Trigonal WTiSSe2Te from first principles

WTiSSe2Te was built from WMoSSe2Te (P3m1) by replacing Mo by Ti.

rev-vdW-DF2: plane-wave DFT (VASP), gave the structure
HSE06: hybrid DFT (VASP), at the rev-vdW-DF2 geometry
r2SCAN+rVV10: meta-GGA DFT (VASP), relaxed for itself

Computing times, on virtual CPUs of a shared AMD EPYC server
Method | k-points | One run
rev-vdW-DF2 (VASP) | 11×11×1 | not given
r2SCAN+rVV10 (VASP) | 11×11×1 | not given
HSE06 (VASP) | 10×10×1 | not given
PBEsol+DMFT (w2dynamics) | 12×12×2 | 15 min on 8 CPUs
One run is the wall time to compute the 12-atom cell from scratch, at fixed geometry with those k-points, plus any analysis of its bands, orbitals and charges, which differs between methods. HSE06 (VASP) takes its exact exchange from every second k-point along each axis. DMFT's k-points and times are for primitive cells, which can have fewer atoms, and one run covers its bands and all the iterations of its loop.

The formation energy's elemental references include the S8 molecule. HSE06 tends to make a metal's bands too wide and its moments too large, so a GGA is often nearer to measurement. The density of states is a broadened average over interpolated bands, and can be 20% or more from the value at the Fermi level itself.

The crystal is trigonal (P3m1). Its primitive cell in POSCAR format:
WTiSSe2Te
1.0
-1.7032 2.95 0
-1.7032 -2.95 0
0 0 25.7879
S Se Ti Te W
2 4 2 2 2
Direct
0 0 0.6994
0 0 0.8146
0.3333 0.6667 0.0584
0.3333 0.6667 0.456
0.3333 0.6667 0.5826
0.3333 0.6667 0.9305
0 0 0.5197
0.3333 0.6667 0.7567
0 0 0.1858
0 0 0.3317
0 0 0.9944
0.3333 0.6667 0.2587

Property | rev-vdW-DF2 | HSE06 | r2SCAN+rVV10
Formation energy (eV/atom) | −0.721 | n/a | −0.799
Volume per atom (Å³) | 21.59 | n/a | 22.01
Density of states within 0.4 eV of E_F (states/eV per atom) | 0.45 | 0.24 | 0.38

It has no band gap in rev-vdW-DF2. It has none in HSE06 either. Dynamical mean-field theory (PBEsol+DMFT in w2dynamics; U = 3.7 eV and J = 0.57 eV on Ti d; a static U of 3 eV on S p and 3 eV on Se p and 2 eV on Te p) describes the paramagnet at 600 K. Such results depend on U and J, and some true Mott insulators stay metals. The paramagnet is a Fermi liquid. It has a mass enhancement of 1.1 and no large unscreened d moment.